Relaxed structures from a DFT study of Au on Al's site in AlN (P63mc)

They can include metastable forms and reference structures, such as a clean host or a free molecule. Learned potentials proposed many of the starting structures, and made any amorphous part.

A periodic cell (Al31AuN32, charge -4), relaxed in DD-RSH-CAM:
64
Lattice="7.7677 2.6908 -4.9791 -1.5535 8.0724 -4.9791 7.7677 2.6908 4.9791" pbc="T T T"
N 4.64 9.833 -8.023
N 7.778 9.877 -8.038
Al 3.096 8.963 -7.46
Al 6.212 8.98 -7.464
N 7.786 6.477 -5.664
N 4.639 6.273 -5.573
N 3.128 8.952 -5.575
N 6.237 8.963 -5.585
N 9.356 8.934 -5.54
N 10.878 11.541 -5.467
Al 6.238 7.128 -4.989
Al 9.319 7.136 -4.95
Al -0.035 7.237 -4.98
Al 4.675 9.842 -5.048
Al 7.801 9.817 -4.954
Al 12.426 12.719 -4.999
Au 7.432 4.302 -4.928
Al 3.099 7.186 -4.948
Al 10.875 9.819 -4.939
N 12.39 7.276 -3.215
N 4.733 9.797 -3.207
N 10.908 4.486 -3.059
N 3.113 7.224 -3.051
N 6.237 7.161 -3.077
N 7.786 9.825 -3.073
N 13.945 9.891 -3.084
N 1.541 4.517 -3.047
N 4.609 4.497 -3.045
N 9.364 7.161 -3.039
N 10.854 9.853 -3.042
Al 6.269 3.624 -2.611
Al 3.083 3.592 -2.492
Al 1.573 6.295 -2.454
Al 4.656 6.291 -2.508
Al 6.224 8.962 -2.506
Al 12.417 8.977 -2.488
Al 9.395 3.586 -2.39
Al 7.808 6.32 -2.394
Al 11.038 6.252 -2.352
Al 9.327 8.944 -2.44
Al 3.184 9.118 -2.359
N 7.856 4.523 -2.318
N 13.068 5.779 -1.196
N 1.753 0.821 -0.694
N 6.138 3.542 -0.581
N 3.092 3.569 -0.601
N 4.657 6.29 -0.622
N 6.187 9 -0.612
N 9.438 3.507 -0.489
N 10.726 6.299 -0.488
N 7.717 6.418 -0.497
N 9.31 8.983 -0.547
Al 7.779 4.492 -0.283
Al 4.638 4.489 -0.075
Al 3.122 1.779 0.008
Al 10.929 4.491 0.031
Al 12.528 7.111 -0.014
Al 6.16 7.23 0.013
Al 9.27 7.221 0.066
N 7.764 4.487 1.8
N 10.889 4.5 1.911
Al 6.166 3.567 2.282
Al 9.311 3.592 2.461
Al 7.752 6.269 2.47
